Relaxed structures: Sr2PtZn

In Sr2PtZn, every Sr atom was replaced by Ca, Ba or La. Each began in the structure of Sr2PtZn, and the atoms and the lattice relaxed within its symmetry.

Sr2PtZn (Amm2), relaxed in LDA (Quantum ESPRESSO):
{"group": "Amm2", "cell": {"a": 4.345, "b": 4.362, "c": 11.057}, "sites": [["Pt", "2a", 0, 0, 0.2981], ["Sr", "2a", 0, 0, 0.0008], ["Sr", "2b", 0.5, 0, 0.7166], ["Zn", "2b", 0.5, 0, 0.4146]]}

Sr2PtZn (Amm2), relaxed in rMS-RPBEl (VASP):
{"group": "Amm2", "cell": {"a": 4.483, "b": 4.57, "c": 11.608}, "sites": [["Pt", "2a", 0, 0, 0.3039], ["Sr", "2a", 0, 0, 0.9986], ["Sr", "2b", 0.5, 0, 0.7176], ["Zn", "2b", 0.5, 0, 0.41]]}

Sr2PtZn (Amm2), relaxed in r2SCAN+SOC (our DFT code):
{"group": "Amm2", "cell": {"a": 4.446, "b": 4.524, "c": 11.35}, "sites": [["Pt", "2a", 0, 0, 0.3013], ["Sr", "2a", 0, 0, 0.0002], ["Sr", "2b", 0.5, 0, 0.717], ["Zn", "2b", 0.5, 0, 0.4115]]}

Sr2PtZn (Amm2), relaxed in HSE06 (our DFT code):
{"group": "Amm2", "cell": {"a": 4.451, "b": 4.558, "c": 11.565}, "sites": [["Pt", "2a", 0, 0, 0.3008], ["Sr", "2a", 0, 0, 0.9995], ["Sr", "2b", 0.5, 0, 0.7175], ["Zn", "2b", 0.5, 0, 0.4124]]}

Ca2PtZn (Amm2), relaxed in r2SCAN (our DFT code):
{"group": "Amm2", "cell": {"a": 4.325, "b": 4.21, "c": 10.707}, "sites": [["Ca", "2a", 0, 0, 0.9989], ["Ca", "2b", 0.5, 0, 0.2841], ["Pt", "2a", 0, 0, 0.7051], ["Zn", "2b", 0.5, 0, 0.5819]]}

Ca2PtZn (Amm2), relaxed in PBEsol (our DFT code):
{"group": "Amm2", "cell": {"a": 4.298, "b": 4.129, "c": 10.66}, "sites": [["Ca", "2a", 0, 0, 0.9988], ["Ca", "2b", 0.5, 0, 0.2843], ["Pt", "2a", 0, 0, 0.7062], ["Zn", "2b", 0.5, 0, 0.5807]]}

Ca2PtZn (Amm2), relaxed in r2SCAN+SOC (our DFT code):
{"group": "Amm2", "cell": {"a": 4.316, "b": 4.215, "c": 10.699}, "sites": [["Ca", "2a", 0, 0, 0.9986], ["Ca", "2b", 0.5, 0, 0.2841], ["Pt", "2a", 0, 0, 0.7048], ["Zn", "2b", 0.5, 0, 0.5824]]}

Ca2PtZn (Amm2), relaxed in HSE06 (our DFT code):
{"group": "Amm2", "cell": {"a": 4.311, "b": 4.267, "c": 10.899}, "sites": [["Ca", "2a", 0, 0, 0.9985], ["Ca", "2b", 0.5, 0, 0.2837], ["Pt", "2a", 0, 0, 0.7059], ["Zn", "2b", 0.5, 0, 0.5817]]}

Ba2PtZn (Amm2), relaxed in PBEsol (our DFT code):
{"group": "Amm2", "cell": {"a": 4.517, "b": 4.571, "c": 12.061}, "sites": [["Ba", "2a", 0, 0, 0.9961], ["Ba", "2b", 0.5, 0, 0.7173], ["Pt", "2a", 0, 0, 0.3068], ["Zn", "2b", 0.5, 0, 0.4098]]}

Ba2PtZn (Amm2), relaxed in r2SCAN+SOC (our DFT code):
{"group": "Amm2", "cell": {"a": 4.565, "b": 4.67, "c": 12.311}, "sites": [["Ba", "2a", 0, 0, 0.9954], ["Ba", "2b", 0.5, 0, 0.7178], ["Pt", "2a", 0, 0, 0.3092], ["Zn", "2b", 0.5, 0, 0.4077]]}

Ba2PtZn (Amm2), relaxed in HSE06 (our DFT code):
{"group": "Amm2", "cell": {"a": 4.607, "b": 4.605, "c": 13.081}, "sites": [["Ba", "2a", 0, 0, 0.0121], ["Ba", "2b", 0.5, 0, 0.2792], ["Pt", "2a", 0, 0, 0.6852], ["Zn", "2b", 0.5, 0, 0.5933]]}

La2PtZn (Amm2), relaxed in PBEsol (our DFT code):
{"group": "Amm2", "cell": {"a": 4.501, "b": 4.008, "c": 11.169}, "sites": [["La", "2a", 0, 0, 0.0049], ["La", "2b", 0.5, 0, 0.2822], ["Pt", "2a", 0, 0, 0.7119], ["Zn", "2b", 0.5, 0, 0.5709]]}

La2PtZn (Amm2), relaxed in LDA (Quantum ESPRESSO):
{"group": "Amm2", "cell": {"a": 4.437, "b": 3.978, "c": 11.045}, "sites": [["La", "2a", 0, 0, 0.0037], ["La", "2b", 0.5, 0, 0.2825], ["Pt", "2a", 0, 0, 0.7131], ["Zn", "2b", 0.5, 0, 0.5707]]}

La2PtZn (Amm2), relaxed in rMS-RPBEl (VASP):
{"group": "Amm2", "cell": {"a": 4.576, "b": 4.048, "c": 11.342}, "sites": [["La", "2a", 0, 0, 0.009], ["La", "2b", 0.5, 0, 0.2815], ["Pt", "2a", 0, 0, 0.7075], ["Zn", "2b", 0.5, 0, 0.5719]]}

La2PtZn (Amm2), relaxed in r2SCAN+SOC (our DFT code):
{"group": "Amm2", "cell": {"a": 4.57, "b": 4.065, "c": 11.343}, "sites": [["La", "2a", 0, 0, 0.0078], ["La", "2b", 0.5, 0, 0.2806], ["Pt", "2a", 0, 0, 0.7103], ["Zn", "2b", 0.5, 0, 0.5713]]}

La2PtZn (Amm2), relaxed in HSE06 (our DFT code):
{"group": "Amm2", "cell": {"a": 4.629, "b": 4.046, "c": 11.455}, "sites": [["La", "2a", 0, 0, 0.0111], ["La", "2b", 0.5, 0, 0.2805], ["Pt", "2a", 0, 0, 0.7071], ["Zn", "2b", 0.5, 0, 0.5713]]}

Ba2PtZn (Amm2), held on the lattice of Sr2PtZn, relaxed in r2SCAN (our DFT code):
{"group": "Amm2", "cell": {"a": 4.454, "b": 4.514, "c": 11.371}, "sites": [["Ba", "2a", 0, 0, 0.0045], ["Ba", "2b", 0.5, 0, 0.7133], ["Pt", "2a", 0, 0, 0.2994], ["Zn", "2b", 0.5, 0, 0.4129]]}

Ba2PtZn (Amm2), held on the lattice of Sr2PtZn, relaxed in PBEsol (our DFT code):
{"group": "Amm2", "cell": {"a": 4.409, "b": 4.438, "c": 11.265}, "sites": [["Ba", "2a", 0, 0, 0.0044], ["Ba", "2b", 0.5, 0, 0.7134], ["Pt", "2a", 0, 0, 0.298], ["Zn", "2b", 0.5, 0, 0.4143]]}

Ba2PtZn (Amm2), held on the lattice of Sr2PtZn, relaxed in r2SCAN+SOC (our DFT code):
{"group": "Amm2", "cell": {"a": 4.446, "b": 4.524, "c": 11.348}, "sites": [["Ba", "2a", 0, 0, 0.0049], ["Ba", "2b", 0.5, 0, 0.7129], ["Pt", "2a", 0, 0, 0.3001], ["Zn", "2b", 0.5, 0, 0.4122]]}

Ba2PtZn (Amm2), held on the lattice of Sr2PtZn, relaxed in HSE06 (our DFT code):
{"group": "Amm2", "cell": {"a": 4.452, "b": 4.558, "c": 11.568}, "sites": [["Ba", "2a", 0, 0, 0.0029], ["Ba", "2b", 0.5, 0, 0.7149], ["Pt", "2a", 0, 0, 0.299], ["Zn", "2b", 0.5, 0, 0.4134]]}
